B2Al8P2SbAs7 (Pm)

B2Al8P2SbAs7 was modelled from GaAl4PSb4 (R3m; itself made from AlSb by substitution) by replacing Ga by B, then replacing 87.5% of the Sb by As in an ordered pattern.

How was it computed?
r2SCAN: meta-GGA DFT (VASP), gave the structure
HSE12s: hybrid DFT (VASP), at the r2SCAN geometry

Computing times, on virtual CPUs of a shared Intel Xeon server
Method | k-points | One run
r2SCAN (VASP) | 7×4×2 | 3.2 min on 6 CPUs
MVS (VASP) | 7×4×2 | 3.4 min on 4 CPUs
HSE06 (VASP) | 8×6×2 | 33 min on 16 CPUs
HSE12s (VASP) | 4×3×1 | 9.2 min on 8 CPUs
One run is the wall time to compute the 20-atom cell from scratch, at fixed geometry with those k-points, plus any analysis of its bands, orbitals and charges, which differs between methods. HSE06 (VASP) takes its exact exchange from every second k-point along each axis.

Spin-orbit coupling is left out of the properties listed below, though the crystal holds Sb. The formation energy's elemental references include orthorhombic P. HSE12s is a refit of the screened hybrid HSE06, with more exact exchange of half the range.

Where are the atoms?
The crystal is monoclinic (Pm). Its primitive cell in POSCAR format:
B2Al8P2SbAs7
1.0
-1.9505 -3.3783 0
-5.8667 3.3871 -0.0007
1.9542 -1.1283 -16.0657
Al P B As Sb
8 2 2 7 1
Direct
0 0.9995 0.007
0.5 0.5034 0.0049
0.5 0.0987 0.8007
0 0.6005 0.7977
0 0.2009 0.6065
0.5 0.7026 0.6011
0 0.815 0.3945
0.5 0.2816 0.4001
0 0.25 0.753
0.5 0.7509 0.7488
0.5 0.9037 0.2026
0 0.3957 0.1946
0.5 0.1501 0.9533
0 0.6506 0.9499
0 0.8533 0.5468
0.5 0.3481 0.5515
0.5 0.9439 0.3334
0 0.0518 0.1604
0.5 0.5535 0.158
0 0.4463 0.3351

What is known of its stability?
At 0 K, the machine-learned potential MACE-MPA-0 finds no imaginary vibration in a supercell of 80 atoms. Its r2SCAN energy of mixing from BAl4PSb4 and BAl4PAs4 in the R3m structure is +30 meV/atom.

What does the calculation predict?
Property | Method and value
Band gap (eV) | r2SCAN gives 0.00, HSE12s gives 0.17
Formation energy (eV/atom) | r2SCAN gives −0.344
Volume per atom (Å³) | r2SCAN gives 21.23

It has no band gap in r2SCAN. PBEsol in the program VASP disagrees on the formation energy, giving −0.187 eV/atom.